Relaxed structures: La4Mn3FeSi4

In La4Mn3FeSi4, every Mn atom was replaced by Co or Ru. Each began in the structure of La4Mn3FeSi4, and the atoms and the lattice relaxed within its symmetry.

La4FeRu3Si4 (I-42m), held on the lattice of La4Mn3FeSi4, relaxed in PBEsol (Quantum ESPRESSO):
{"group": "I-42m", "cell": {"a": 5.754, "c": 14.217}, "sites": [["Fe", "2b", 0, 0, 0.5], ["La", "8i", 0.25, 0.25, 0.8389], ["Ru", "2a", 0, 0, 0], ["Ru", "4c", 0, 0.5, 0], ["Si", "8i", 0.2432, 0.2432, 0.5842]]}
